Relaxed structures: SnPb5Te6

In SnPb5Te6, every Te atom was replaced by S or Se. Each began in the structure of SnPb5Te6, and the atoms and the lattice relaxed within its symmetry.

SnPb5Te6 (P-31m), relaxed in LDA (VASP):
{"group": "P-31m", "cell": {"a": 7.662, "c": 7.745}, "sites": [["Pb", "1b", 0, 0, 0.5], ["Pb", "2c", "1/3", "2/3", 0], ["Pb", "2d", "1/3", "2/3", 0.5], ["Sn", "1a", 0, 0, 0], ["Te", "6k", 0, 0.3293, 0.7524]]}

SnPb5Te6 (P-31m), relaxed in optPBE-vdW (VASP):
{"group": "P-31m", "cell": {"a": 7.924, "c": 7.974}, "sites": [["Pb", "1b", 0, 0, 0.5], ["Pb", "2c", "1/3", "2/3", 0], ["Pb", "2d", "1/3", "2/3", 0.5], ["Sn", "1a", 0, 0, 0], ["Te", "6k", 0, 0.3297, 0.7522]]}

SnPb5Te6 (P-31m), relaxed in r2SCAN+rVV10 (our DFT code):
{"group": "P-31m", "cell": {"a": 7.776, "c": 7.867}, "sites": [["Pb", "1b", 0, 0, 0.5], ["Pb", "2c", "1/3", "2/3", 0], ["Pb", "2d", "1/3", "2/3", 0.5], ["Sn", "1a", 0, 0, 0], ["Te", "6k", 0, 0.3292, 0.7525]]}

SnPb5S6 (P-31m), unstable to distortion according to a learned potential, relaxed in r2SCAN (our DFT code):
{"group": "P-31m", "cell": {"a": 7.101, "c": 7.32}, "sites": [["Pb", "1b", 0, 0, 0.5], ["Pb", "2c", "1/3", "2/3", 0], ["Pb", "2d", "1/3", "2/3", 0.5], ["S", "6k", 0, 0.3288, 0.7526], ["Sn", "1a", 0, 0, 0]]}

SnPb5S6 (P-31m), unstable to distortion according to a learned potential, relaxed in PBEsol (our DFT code):
{"group": "P-31m", "cell": {"a": 7.0, "c": 7.261}, "sites": [["Pb", "1b", 0, 0, 0.5], ["Pb", "2c", "1/3", "2/3", 0], ["Pb", "2d", "1/3", "2/3", 0.5], ["S", "6k", 0, 0.3282, 0.7527], ["Sn", "1a", 0, 0, 0]]}

SnPb5S6 (P-31m), unstable to distortion according to a learned potential, relaxed in optPBE-vdW (VASP):
{"group": "P-31m", "cell": {"a": 7.17, "c": 7.397}, "sites": [["Pb", "1b", 0, 0, 0.5], ["Pb", "2c", "1/3", "2/3", 0], ["Pb", "2d", "1/3", "2/3", 0.5], ["S", "6k", 0, 0.3293, 0.7523], ["Sn", "1a", 0, 0, 0]]}

SnPb5S6 (P-31m), unstable to distortion according to a learned potential, relaxed in HISS (our DFT code):
{"group": "P-31m", "cell": {"a": 7.108, "c": 7.295}, "sites": [["Pb", "1b", 0, 0, 0.5], ["Pb", "2c", "1/3", "2/3", 0], ["Pb", "2d", "1/3", "2/3", 0.5], ["S", "6k", 0, 0.3303, 0.7519], ["Sn", "1a", 0, 0, 0]]}

SnPb5S6 (P-31m), unstable to distortion according to a learned potential, relaxed in LDA (CP2K):
{"group": "P-31m", "cell": {"a": 6.89, "c": 7.199}, "sites": [["Pb", "1b", 0, 0, 0.5], ["Pb", "2c", "1/3", "2/3", 0], ["Pb", "2d", "1/3", "2/3", 0.5], ["S", "6k", 0, 0.3293, 0.7522], ["Sn", "1a", 0, 0, 0]]}

SnPb5Se6 (P-31m), relaxed in r2SCAN (our DFT code):
{"group": "P-31m", "cell": {"a": 7.376, "c": 7.522}, "sites": [["Pb", "1b", 0, 0, 0.5], ["Pb", "2c", "1/3", "2/3", 0], ["Pb", "2d", "1/3", "2/3", 0.5], ["Se", "6k", 0, 0.329, 0.7525], ["Sn", "1a", 0, 0, 0]]}

SnPb5Se6 (P-31m), relaxed in PBEsol (our DFT code):
{"group": "P-31m", "cell": {"a": 7.267, "c": 7.453}, "sites": [["Pb", "1b", 0, 0, 0.5], ["Pb", "2c", "1/3", "2/3", 0], ["Pb", "2d", "1/3", "2/3", 0.5], ["Se", "6k", 0, 0.3285, 0.7527], ["Sn", "1a", 0, 0, 0]]}

SnPb5Se6 (P-31m), relaxed in LDA (VASP):
{"group": "P-31m", "cell": {"a": 7.198, "c": 7.403}, "sites": [["Pb", "1b", 0, 0, 0.5], ["Pb", "2c", "1/3", "2/3", 0], ["Pb", "2d", "1/3", "2/3", 0.5], ["Se", "6k", 0, 0.3284, 0.7527], ["Sn", "1a", 0, 0, 0]]}

SnPb5Se6 (P-31m), relaxed in optPBE-vdW (VASP):
{"group": "P-31m", "cell": {"a": 7.454, "c": 7.613}, "sites": [["Pb", "1b", 0, 0, 0.5], ["Pb", "2c", "1/3", "2/3", 0], ["Pb", "2d", "1/3", "2/3", 0.5], ["Se", "6k", 0, 0.3294, 0.7522], ["Sn", "1a", 0, 0, 0]]}

SnPb5Se6 (P-31m), relaxed in r2SCAN+rVV10 (our DFT code):
{"group": "P-31m", "cell": {"a": 7.302, "c": 7.526}, "sites": [["Pb", "1b", 0, 0, 0.5], ["Pb", "2c", "1/3", "2/3", 0], ["Pb", "2d", "1/3", "2/3", 0.5], ["Se", "6k", 0, 0.3289, 0.7525], ["Sn", "1a", 0, 0, 0]]}

SnPb5Se6 (P-31m), relaxed in HISS (our DFT code):
{"group": "P-31m", "cell": {"a": 7.342, "c": 7.49}, "sites": [["Pb", "1b", 0, 0, 0.5], ["Pb", "2c", "1/3", "2/3", 0], ["Pb", "2d", "1/3", "2/3", 0.5], ["Se", "6k", 0, 0.3292, 0.7522], ["Sn", "1a", 0, 0, 0]]}
